Relaxed structures: Hf4AlC2Se

In Hf4AlC2Se, every Hf atom was replaced by Ti or Sn. Each began in the structure of Hf4AlC2Se, and the atoms and the lattice relaxed within its symmetry.

Hf4AlC2Se (P-6m2), relaxed in GAM (VASP):
{"group": "P-6m2", "cell": {"a": 3.314, "c": 13.45}, "sites": [["Al", "1a", 0, 0, 0], ["C", "2i", "2/3", "1/3", 0.2621], ["Hf", "2g", 0, 0, 0.3519], ["Hf", "2h", "1/3", "2/3", 0.1704], ["Se", "1d", "1/3", "2/3", 0.5]]}

Ti4AlC2Se (P-6m2), relaxed in PBEsol (VASP):
{"group": "P-6m2", "cell": {"a": 3.134, "c": 12.592}, "sites": [["Al", "1a", 0, 0, 0], ["C", "2i", "2/3", "1/3", 0.2649], ["Se", "1d", "1/3", "2/3", 0.5], ["Ti", "2g", 0, 0, 0.3547], ["Ti", "2h", "1/3", "2/3", 0.178]]}

Ti4AlC2Se (P-6m2), relaxed in GAM (VASP):
{"group": "P-6m2", "cell": {"a": 3.127, "c": 12.715}, "sites": [["Al", "1a", 0, 0, 0], ["C", "2i", "2/3", "1/3", 0.2629], ["Se", "1d", "1/3", "2/3", 0.5], ["Ti", "2g", 0, 0, 0.3516], ["Ti", "2h", "1/3", "2/3", 0.1753]]}

Sn4AlC2Se (P-6m2), relaxed in PBEsol (VASP):
{"group": "P-6m2", "cell": {"a": 3.536, "c": 13.637}, "sites": [["Al", "1a", 0, 0, 0], ["C", "2i", "2/3", "1/3", 0.2537], ["Se", "1d", "1/3", "2/3", 0.5], ["Sn", "2g", 0, 0, 0.3519], ["Sn", "2h", "1/3", "2/3", 0.1572]]}

Ti4AlC2Se (P-6m2), held on the lattice of Hf4AlC2Se, relaxed in r2SCAN (VASP):
{"group": "P-6m2", "cell": {"a": 3.344, "c": 13.34}, "sites": [["Al", "1a", 0, 0, 0], ["C", "2i", "2/3", "1/3", 0.2711], ["Se", "1d", "1/3", "2/3", 0.5], ["Ti", "2g", 0, 0, 0.3558], ["Ti", "2h", "1/3", "2/3", 0.1889]]}

Ti4AlC2Se (P-6m2), held on the lattice of Hf4AlC2Se, relaxed in PBEsol (VASP):
{"group": "P-6m2", "cell": {"a": 3.319, "c": 13.301}, "sites": [["Al", "1a", 0, 0, 0], ["C", "2i", "2/3", "1/3", 0.2718], ["Se", "1d", "1/3", "2/3", 0.5], ["Ti", "2g", 0, 0, 0.3566], ["Ti", "2h", "1/3", "2/3", 0.1908]]}

Ti4AlC2Se (P-6m2), held on the lattice of Hf4AlC2Se, relaxed in GAM (VASP):
{"group": "P-6m2", "cell": {"a": 3.314, "c": 13.448}, "sites": [["Al", "1a", 0, 0, 0], ["C", "2i", "2/3", "1/3", 0.2665], ["Se", "1d", "1/3", "2/3", 0.5], ["Ti", "2g", 0, 0, 0.3491], ["Ti", "2h", "1/3", "2/3", 0.1826]]}
